Relaxed structures: VSiSb

One point defect at a time was put into VSiSb: V vacancy; Si-on-Sb antisite; N interstitial. The perfect cell has 24 atoms. Its lattice was held, and the atoms relaxed.

A neutral V vacancy in VSiSb (P4/nmm), 24-atom cell, relaxed in r2SCAN:
{"group": "I4mm", "cell": {"a": 7.084, "c": 15.612}, "sites": [["Sb", "2a", 0, 0, 0.3151], ["Sb", "2a", 0, 0, 0.805], ["Sb", "4b", 0, 0.5, 0.3124], ["Sb", "8c", 0.2457, 0.2457, 0.1854], ["Si", "8d", 0, 0.2497, 0.5008], ["Si", "8d", 0, 0.2507, 0.0011], ["V", "2a", 0, 0, 0.6188], ["V", "4b", 0, 0.5, 0.1182], ["V", "8c", 0.2482, 0.2482, 0.8831]]}

A neutral V vacancy in VSiSb (P4/nmm), 24-atom cell, relaxed in PBEsol:
{"group": "I4mm", "cell": {"a": 7.041, "c": 15.513}, "sites": [["Sb", "2a", 0, 0, 0.3155], ["Sb", "2a", 0, 0, 0.8046], ["Sb", "4b", 0, 0.5, 0.3121], ["Sb", "8c", 0.2447, 0.2447, 0.185], ["Si", "8d", 0, 0.2497, 0.5008], ["Si", "8d", 0, 0.2503, 0.0015], ["V", "2a", 0, 0, 0.6192], ["V", "4b", 0, 0.5, 0.1187], ["V", "8c", 0.2478, 0.2478, 0.8829]]}

A neutral Si-on-Sb antisite in VSiSb (P4/nmm), 24-atom cell, relaxed in r2SCAN:
{"group": "I4mm", "cell": {"a": 7.084, "c": 15.612}, "sites": [["Sb", "2a", 0, 0, 0.8112], ["Sb", "4b", 0, 0.5, 0.3111], ["Sb", "8c", 0.2446, 0.2446, 0.1914], ["Si", "2a", 0, 0, 0.3166], ["Si", "8d", 0, 0.2486, 0.4999], ["Si", "8d", 0, 0.2508, 0.9983], ["V", "2a", 0, 0, 0.1158], ["V", "2a", 0, 0, 0.6197], ["V", "4b", 0, 0.5, 0.1175], ["V", "8c", 0.2441, 0.2441, 0.3803]]}

A neutral Si-on-Sb antisite in VSiSb (P4/nmm), 24-atom cell, relaxed in PBEsol:
{"group": "I4mm", "cell": {"a": 7.041, "c": 15.513}, "sites": [["Sb", "2a", 0, 0, 0.8115], ["Sb", "4b", 0, 0.5, 0.3112], ["Sb", "8c", 0.2447, 0.2447, 0.1915], ["Si", "2a", 0, 0, 0.3157], ["Si", "8d", 0, 0.2486, 0.5], ["Si", "8d", 0, 0.2509, 0.9982], ["V", "2a", 0, 0, 0.116], ["V", "2a", 0, 0, 0.6202], ["V", "4b", 0, 0.5, 0.1179], ["V", "8c", 0.2437, 0.2437, 0.3799]]}

A neutral N interstitial in VSiSb (P4/nmm), 24-atom cell, relaxed in r2SCAN:
25
Lattice="0 7.0842 0 -7.0842 0 0 3.5421 3.5421 7.8062" pbc="T T T"
Si -1.771 1.7 0.016
Si -1.771 5.242 0.005
N -5.313 1.7 1.708
V -1.771 3.474 1.838
V -5.313 3.585 1.808
V -5.313 6.9 1.808
V -1.771 7.011 1.838
Sb -3.442 1.7 3.024
Sb -0.1 1.7 3.024
Sb -3.511 5.242 2.95
Sb -0.032 5.242 2.95
Sb -1.771 3.466 4.928
Sb 1.771 3.494 4.887
Sb -1.771 7.019 4.928
Sb 1.771 6.99 4.887
V -3.528 5.242 5.995
V -0.014 5.242 5.995
V -3.58 8.784 5.956
V 0.038 8.784 5.956
Si -1.771 5.242 7.711
Si 0.026 7.048 7.791
Si 3.516 7.048 7.791
Si -1.771 8.784 7.754
Si 0.026 10.521 7.791
Si 3.516 10.521 7.791

A neutral N interstitial in VSiSb (P4/nmm), 24-atom cell, relaxed in PBEsol:
25
Lattice="0 7.0412 0 -7.0412 0 0 3.5206 3.5206 7.7567" pbc="T T T"
Si -1.76 1.69 0.015
Si -1.76 5.21 0.009
N -5.281 1.69 1.692
V -1.76 3.448 1.834
V -5.281 3.556 1.808
V -5.281 6.865 1.808
V -1.76 6.973 1.834
Sb -3.487 5.211 2.931
Sb -0.034 5.211 2.931
Sb -3.424 1.69 3.014
Sb -0.097 1.69 3.014
Sb -1.76 3.446 4.898
Sb 1.76 3.474 4.852
Sb 1.76 6.947 4.852
Sb -1.76 6.975 4.898
V -3.508 5.211 5.949
V -0.012 5.211 5.949
V -3.563 8.731 5.912
V 0.042 8.731 5.912
Si -1.76 5.211 7.64
Si 0.027 7.002 7.743
Si 3.494 7.002 7.743
Si -1.76 8.731 7.703
Si 0.027 10.46 7.743
Si 3.494 10.46 7.743
